Relaxed structures: InSbSe4

In InSbSe4, every Se atom was replaced by S or Te. Each began in the structure of InSbSe4, and the atoms and the lattice relaxed within its symmetry.

InSbSe4 (Cmmm), unstable to distortion according to a learned potential, relaxed in PBEsol:
{"group": "Cmmm", "cell": {"a": 8.876, "b": 9.158, "c": 4.059}, "sites": [["In", "2a", 0, 0, 0], ["Sb", "2c", 0, 0.5, 0.5], ["Se", "4h", 0.1943, 0, 0.5], ["Se", "4i", 0, 0.3053, 0]]}

InSbS4 (Cmmm), held on the lattice of InSbSe4, relaxed in PBEsol:
{"group": "Cmmm", "cell": {"a": 8.876, "b": 9.158, "c": 4.059}, "sites": [["In", "2a", 0, 0, 0], ["S", "4h", 0.19, 0, 0.5], ["S", "4i", 0, 0.318, 0], ["Sb", "2c", 0, 0.5, 0.5]]}
